Crystal record: LaScF6 (P2/m)

This crystal was modelled from LaLuF6 (P2/m; itself made from LuF3 by substitution) by replacing Lu by Sc.

Structure relaxed by PBE in the program VASP. Also run on that structure: the hybrid PBE0 (VASP). Relaxed separately: the machine-learned potential PET-MAD-S 1.6 and SCAN (VASP).

A machine-learned potential finds that this structure, once disturbed, distorts and gains at least 72 meV per atom.

Property | Method and value
Band gap (eV) | PBE gives 4.80, PBE0 gives 8.00, SCAN gives 5.59
Formation energy (eV/atom) | PBE gives −3.889, PET-MAD-S 1.6 gives −4.214, SCAN gives −4.225
Volume per atom (Å³) | PBE gives 15.23, PET-MAD-S 1.6 gives 14.80, SCAN gives 14.71
Mean electronic permittivity | PBE gives 2.64
Highest TO phonon at Γ (cm⁻¹) | PBE gives 468, PET-MAD-S 1.6 gives 509

In PBE the gap is nearly direct; the valence edge is mainly F p; the conduction edge is mainly Sc d.

At 0 K, PBE finds it unstable against strain.

data_LaScF6
_symmetry_space_group_name_H-M 'P2/m'
_symmetry_Int_Tables_number 10
_cell_length_a 4.437
_cell_length_b 4.012
_cell_length_c 6.845
_cell_angle_alpha 90
_cell_angle_beta 91.46
_cell_angle_gamma 90
loop_
_atom_site_label
_atom_site_fract_x
_atom_site_fract_y
_atom_site_fract_z
F1 0.397 0.5 0.1925
F2 0.623 0 0.3525
F3 0 0 0
F4 0 0.5 0.5
La1 0.5 0 0
Sc1 0.5 0.5 0.5

La has 8 F at 2.22 to 2.46 Å; Sc has 8 F at 2.14 to 2.32 Å.

Computing times, on virtual CPUs of a shared server
Method | k-points | One run
PBE (VASP) | 6×7×4 | 2.9 min on 1 CPU
SCAN (VASP) | 6×7×4 | 3 min on 4 CPUs
PBE0 (VASP) | 3×4×2 | 7.8 min on 4 CPUs
PET-MAD-S 1.6 | n/a | under 1 s on 1 CPU
One run is the wall time to compute the 8-atom cell from scratch, at fixed geometry with those k-points, plus any analysis of its bands, orbitals and charges, which differs between methods.